Trigonal PtNi2CuAl6 from first principles

The starting structure is that of Pt2Al3 (P-3m1), with 1/2 of the Pt replaced by Ni and 1/4 of the Pt replaced by Cu in one ordered arrangement.

How was it computed?
Structure relaxed by r2SCAN in our DFT code. Relaxed separately: PBEsol (our DFT code) and the machine-learned potential PET-OMat-S.

Computing times, on virtual CPUs of a shared Intel Xeon (Granite Rapids) server
Method | k-points | One run
r2SCAN (our DFT code) | 9×9×3 | 2 min on 1 CPU
r2SCAN (VASP) | 9×9×3 | not given
PBEsol (our DFT code) | 9×9×3 | 50 s on 1 CPU
r2SCAN+rVV10 (our DFT code) | 9×9×3 | 51 s on 1 CPU
PET-OMat-S | n/a | under 1 s on 1 CPU
One run is the wall time to compute the 10-atom cell from scratch, at fixed geometry with those k-points, plus any analysis of its bands, orbitals and charges, which differs between methods.

The properties listed below are for a state with no moment on Ni. The density of states is a broadened average over interpolated bands, and can be 20% or more from the value at the Fermi level itself.

What does the calculation predict?
Property | Method and value
Formation energy (eV/atom) | r2SCAN gives −0.657, PBEsol gives −0.618, PET-OMat-S gives −0.610
Volume per atom (Å³) | r2SCAN gives 14.46, PBEsol gives 14.41, PET-OMat-S gives 14.77
Bulk modulus (GPa) | PET-OMat-S gives 127
Density of states at E_F (states/eV per atom) | r2SCAN gives 0.20, PBEsol gives 0.21
Highest phonon at Γ (cm⁻¹) | PBEsol gives 380, PET-OMat-S gives 370

It has no band gap in r2SCAN. The force field EAM disagrees on the bulk modulus, giving 82 GPa.

What is known of its stability?
At 0 K, PBEsol finds no imaginary vibration at the zone centre.

Where are the atoms?
The crystal is trigonal (P3m1). Its primitive cell in POSCAR format:
PtNi2CuAl6
1.0
2.0492 -3.5493 0
-4.0984 0 0
0 0 -9.9422
Al Ni Cu Pt
6 2 1 1
Direct
0 0 0.9956
0.3333 0.6667 0.6667
0.6667 0.3333 0.8128
0 0 0.5007
0.3333 0.6667 0.1872
0.6667 0.3333 0.3323
0.6667 0.3333 0.5715
0.3333 0.6667 0.4265
0.6667 0.3333 0.0822
0.3333 0.6667 0.9245